Relaxed structures: MgLa9Sn2

One point defect at a time was put into MgLa9Sn2: Sn vacancy; La vacancy (site 4 of 4); La interstitial. The perfect cell has 24 atoms. Its lattice was held, and the atoms relaxed.

MgLa9Sn2 (P4/mmm), relaxed in r2SCAN:
{"group": "P4/mmm", "cell": {"a": 5.08, "c": 15.138}, "sites": [["La", "1a", 0, 0, 0], ["La", "2e", 0, 0.5, 0.5], ["La", "2g", 0, 0, 0.3328], ["La", "4i", 0, 0.5, 0.1719], ["Mg", "1c", 0.5, 0.5, 0], ["Sn", "2h", 0.5, 0.5, 0.335]]}

MgLa9Sn2 (P4/mmm), relaxed in PBEsol:
{"group": "P4/mmm", "cell": {"a": 4.984, "c": 14.786}, "sites": [["La", "1a", 0, 0, 0], ["La", "2e", 0, 0.5, 0.5], ["La", "2g", 0, 0, 0.3315], ["La", "4i", 0, 0.5, 0.1713], ["Mg", "1c", 0.5, 0.5, 0], ["Sn", "2h", 0.5, 0.5, 0.3347]]}

A neutral Sn vacancy in MgLa9Sn2 (P4/mmm), 24-atom cell, relaxed in r2SCAN:
{"group": "I4mm", "cell": {"a": 7.185, "c": 30.276}, "sites": [["La", "4b", 0, 0.5, 0.0025], ["La", "4b", 0, 0.5, 0.1633], ["La", "4b", 0, 0.5, 0.3327], ["La", "8c", 0.2425, 0.2425, 0.7507], ["La", "8c", 0.2431, 0.2431, 0.5856], ["La", "8c", 0.2488, 0.2488, 0.4145], ["Mg", "2a", 0, 0, 0.5023], ["Mg", "2a", 0, 0, 0.9997], ["Sn", "2a", 0, 0, 0.3309], ["Sn", "2a", 0, 0, 0.6678], ["Sn", "2a", 0, 0, 0.8322]]}

A neutral Sn vacancy in MgLa9Sn2 (P4/mmm), 24-atom cell, relaxed in PBEsol:
{"group": "I4mm", "cell": {"a": 7.048, "c": 29.572}, "sites": [["La", "4b", 0, 0.5, 0.0017], ["La", "4b", 0, 0.5, 0.1637], ["La", "4b", 0, 0.5, 0.3331], ["La", "8c", 0.2448, 0.2448, 0.7503], ["La", "8c", 0.2456, 0.2456, 0.5859], ["La", "8c", 0.2487, 0.2487, 0.4144], ["Mg", "2a", 0, 0, 0.5023], ["Mg", "2a", 0, 0, 0.9997], ["Sn", "2a", 0, 0, 0.3313], ["Sn", "2a", 0, 0, 0.6677], ["Sn", "2a", 0, 0, 0.8319]]}

A neutral La vacancy (site 4 of 4) in MgLa9Sn2 (P4/mmm), 24-atom cell, relaxed in r2SCAN:
23
Lattice="-5.0803 5.0803 0 -5.0803 -5.0803 0 5.0803 0 15.1379" pbc="T T T"
La -5.08 -4.892 0.191
La -5.08 -0.188 0.191
La -5.08 2.54 2.519
La -7.62 0 2.631
La -2.54 0 2.631
La -5.08 -0.144 4.886
La 0 0.144 4.886
Sn -2.453 -2.54 5.069
Sn -2.627 2.54 5.069
La -7.62 0 7.485
La -2.54 0 7.485
La 0 -2.54 7.62
La 0 2.54 7.603
Sn -2.549 -2.54 10.056
La -5.08 -0.001 10.095
La 0 0.001 10.095
Sn -2.531 2.54 10.056
La 0 -2.54 12.41
La 0 2.54 12.488
La -2.54 0 12.675
La 2.54 0 12.675
Mg -2.389 2.54 15.123
Mg 2.389 2.54 15.123

A neutral La vacancy (site 4 of 4) in MgLa9Sn2 (P4/mmm), 24-atom cell, relaxed in PBEsol:
23
Lattice="-4.9839 4.9839 0 -4.9839 -4.9839 0 4.9839 0 14.7862" pbc="T T T"
La -4.984 -4.8 0.17
La -4.984 -0.184 0.17
La -4.984 2.492 2.477
La -7.476 0 2.555
La -2.492 0 2.555
La -4.984 -0.138 4.765
La 0 0.138 4.765
Sn -2.413 -2.492 4.938
Sn -2.571 2.492 4.938
La -7.476 0 7.339
La -2.492 0 7.339
La 0 -2.492 7.426
La 0 2.492 7.397
Sn -2.503 -2.492 9.829
Sn -2.481 2.492 9.829
La -4.984 -0.005 9.876
La 0 0.005 9.876
La 0 -2.492 12.176
La -2.492 0 12.331
La 2.492 0 12.331
La 0 2.492 12.256
Mg -2.361 2.492 14.783
Mg 2.361 2.492 14.783

A neutral La interstitial in MgLa9Sn2 (P4/mmm), 24-atom cell, relaxed in r2SCAN:
{"group": "Fmmm", "cell": {"a": 10.161, "b": 10.161, "c": 30.276}, "sites": [["La", "4a", 0, 0, 0], ["La", "8f", 0.25, 0.25, 0.25], ["La", "8g", 0.2218, 0, 0.5], ["La", "8i", 0, 0, 0.0982], ["La", "8i", 0, 0, 0.249], ["La", "8i", 0, 0, 0.4078], ["La", "16j", 0.25, 0.25, 0.0834], ["La", "16n", 0.2499, 0, 0.331], ["Mg", "8h", 0, 0.2144, 0.5], ["Sn", "16m", 0, 0.2474, 0.3309]]}

A neutral La interstitial in MgLa9Sn2 (P4/mmm), 24-atom cell, relaxed in PBEsol:
{"group": "Fmmm", "cell": {"a": 9.968, "b": 9.968, "c": 29.572}, "sites": [["La", "4a", 0, 0, 0], ["La", "8f", 0.25, 0.25, 0.25], ["La", "8g", 0.2212, 0, 0.5], ["La", "8i", 0, 0, 0.098], ["La", "8i", 0, 0, 0.2488], ["La", "8i", 0, 0, 0.4083], ["La", "16j", 0.25, 0.25, 0.0841], ["La", "16n", 0.249, 0, 0.3314], ["Mg", "8h", 0, 0.2148, 0.5], ["Sn", "16m", 0, 0.247, 0.3309]]}
